Relaxed structures: Co4SiGe3

In Co4SiGe3, one Si atom in 4 was replaced by Ga, Sb or Bi. All runs used one cell of 32 atoms, in which the atoms and the lattice relaxed.

Ga substituting for Si in Co4SiGe3 (R3), 1 in 4, relaxed in PBE:
{"group": "R3", "cell": {"a": 13.012, "c": 7.953}, "sites": [["Co", "3a", 0, 0, 0.8945], ["Co", "9b", 0.0466, 0.7044, 0.707], ["Co", "9b", 0.0491, 0.2081, 0.711], ["Co", "9b", 0.1343, 0.0114, 0.3648], ["Co", "9b", 0.1564, 0.4524, 0.7053], ["Co", "9b", 0.1663, 0.8322, 0.2154], ["Ga", "3a", 0, 0, 0.5886], ["Ge", "9b", 0.0232, 0.885, 0.1356], ["Ge", "9b", 0.0235, 0.3853, 0.1384], ["Ge", "9b", 0.0303, 0.8122, 0.4691], ["Ge", "9b", 0.1911, 0.719, 0.4693], ["Si", "9b", 0.1667, 0.8317, 0.923]]}

Sb substituting for Si in Co4SiGe3 (R3), 1 in 4, relaxed in PBE:
{"group": "R3", "cell": {"a": 13.101, "c": 8.003}, "sites": [["Co", "3a", 0, 0, 0.3989], ["Co", "9b", 0.0471, 0.2072, 0.2109], ["Co", "9b", 0.0498, 0.7082, 0.2072], ["Co", "9b", 0.1354, 0.0086, 0.8626], ["Co", "9b", 0.1553, 0.4522, 0.2074], ["Co", "9b", 0.1653, 0.8302, 0.7126], ["Ge", "9b", 0.0229, 0.8843, 0.6348], ["Ge", "9b", 0.023, 0.3839, 0.6409], ["Ge", "9b", 0.0315, 0.8068, 0.9628], ["Ge", "9b", 0.1885, 0.7205, 0.9759], ["Sb", "3a", 0, 0, 0.0882], ["Si", "9b", 0.1661, 0.3338, 0.4225]]}

Bi substituting for Si in Co4SiGe3 (R3), 1 in 4, relaxed in PBE:
{"group": "R3", "cell": {"a": 13.144, "c": 8.065}, "sites": [["Bi", "3a", 0, 0, 0.8347], ["Co", "3a", 0, 0, 0.1529], ["Co", "9b", 0.0468, 0.2105, 0.9657], ["Co", "9b", 0.0506, 0.7101, 0.957], ["Co", "9b", 0.1385, 0.007, 0.6069], ["Co", "9b", 0.1557, 0.453, 0.9576], ["Co", "9b", 0.1643, 0.8275, 0.46], ["Ge", "9b", 0.0228, 0.8835, 0.384], ["Ge", "9b", 0.0238, 0.3828, 0.396], ["Ge", "9b", 0.0336, 0.8061, 0.7099], ["Ge", "9b", 0.1888, 0.721, 0.7278], ["Si", "9b", 0.1666, 0.3346, 0.1726]]}
